Computed properties of TaW2Ga (Ama2)

TaW2Ga was modelled from Nb3Sn (Pm-3n) by replacing Nb by W, then replacing 33.3% of the W by Ta in an ordered pattern, then replacing Sn by Ga.

Method
VASP relaxed the cell in r2SCAN, with PBE PAW potentials (Ga_d, Ta_pv, W_sv), a 500 eV cutoff, Gaussian smearing of 0.1 eV. A copy was also relaxed with PBEsol (GPAW), the machine-learned potential SevenNet-0 and N12 (VASP).

Computing times, on virtual CPUs of a shared Intel Xeon server
Method | k-points | One run
r2SCAN (VASP) | 7×7×7 | not given
r2SCAN (GPAW) | 7×7×7 | 2.4 min on 8 CPUs
PBEsol (GPAW) | 7×7×7 | 2.5 min on 2 CPUs
N12 (VASP) | 7×7×7 | not given
SCAN (VASP) | 7×7×7 | not given
SevenNet-0 | n/a | under 1 s on 1 CPU
One run is the wall time to compute the 8-atom cell from scratch, at fixed geometry with those k-points, plus any analysis of its bands, orbitals and charges, which differs between methods.

N12 is a nonseparable gradient functional of the Minnesota family, fitted to molecules and solids. The density of states is a broadened average over interpolated bands, and can be 20% or more from the value at the Fermi level itself.

Structure
The crystal is orthorhombic (Ama2). Its primitive cell in extended XYZ format, in Å:
8
Lattice="5.0304 0 -0.0015 0 5.0364 0 -0.0015 0 5.0304" pbc="T T T"
Ta 1.257 0 2.503
Ta 5.018 2.518 3.772
W 3.774 0 2.508
W 2.524 3.777 0.008
W 2.524 1.259 0.008
W 5.024 2.518 1.258
Ga 0.004 0 5.023
Ga 2.507 2.518 2.52

Properties
Property | Method and value
Formation energy (eV/atom) | r2SCAN gives −0.057, PBEsol gives −0.052, SevenNet-0 gives −0.135, N12 gives −0.101
Volume per atom (Å³) | r2SCAN gives 15.93, PBEsol gives 15.74, SevenNet-0 gives 16.05, N12 gives 15.72
Bulk modulus (GPa) | SevenNet-0 gives 275
Density of states at E_F (states/eV per atom) | r2SCAN gives 0.37, PBEsol gives 0.44, N12 gives 0.44

It has no band gap in r2SCAN, and the states at the Fermi level are mainly W d and Ta d.

Stability
At 0 K, SevenNet-0 finds no imaginary vibration in a supercell of 64 atoms.